Crystal record: YPt2Ga (P63/mmc)

The starting structure is a calculated one from the Alexandria database (agm002151864).

How was it computed?
Our DFT code relaxed the cell in r2SCAN, with our DFT code's soft PAW datasets, plane waves to 500 eV, Gaussian smearing of 0.1 eV. A copy was also relaxed with PBEsol (our DFT code) and the machine-learned potential SevenNet-l3i5.

Computing times, on virtual CPUs of a shared AMD EPYC server
Method | k-points | One run
r2SCAN (our DFT code) | 10×10×4 | 60 s on 1 CPU
r2SCAN (VASP) | 10×10×4 | not given
PBEsol (our DFT code) | 10×10×4 | 49 s on 1 CPU
r2SCAN-L (VASP) | 10×10×4 | not given
HSE06 (our DFT code) | 10×10×4 | 44 s on 8 CPUs
SevenNet-l3i5 | n/a | under 1 s on 1 CPU
One run is the wall time to compute the 8-atom cell from scratch, at fixed geometry with those k-points, plus any analysis of its bands, orbitals and charges, which differs between methods.

The density of states is a broadened average over interpolated bands, and can be 20% or more from the value at the Fermi level itself.

Where are the atoms?
The crystal is hexagonal (P63/mmc). Its primitive cell in extended XYZ format, in Å:
8
Lattice="4.347 0 0 -2.1735 3.7646 0 0 0 9.1159" pbc="T T T"
Ga 0 0 0
Ga 0 0 4.558
Y 0 2.51 2.279
Y 2.173 1.255 6.837
Pt 0 2.51 5.316
Pt 2.173 1.255 3.8
Pt 2.173 1.255 0.758
Pt 0 2.51 8.358

What does the calculation predict?
Property | Method and value
Formation energy (eV/atom) | r2SCAN gives −1.144, PBEsol gives −1.052, SevenNet-l3i5 gives −1.057
Volume per atom (Å³) | r2SCAN gives 18.65, PBEsol gives 18.25, SevenNet-l3i5 gives 19.09
Bulk modulus (GPa) | PBEsol gives 146, SevenNet-l3i5 gives 121
Density of states at E_F (states/eV per atom) | r2SCAN gives 0.50, PBEsol gives 0.50
Shear modulus (GPa) | PBEsol gives 48, SevenNet-l3i5 gives 29
Debye temperature from elasticity (K) | PBEsol gives 249, SevenNet-l3i5 gives 196
Highest phonon at Γ (cm⁻¹) | PBEsol gives 196, SevenNet-l3i5 gives 162

It has no band gap in r2SCAN. It has none in HSE06 either.

What is known of its stability?
At 0 K, PBEsol finds no imaginary vibration at the zone centre.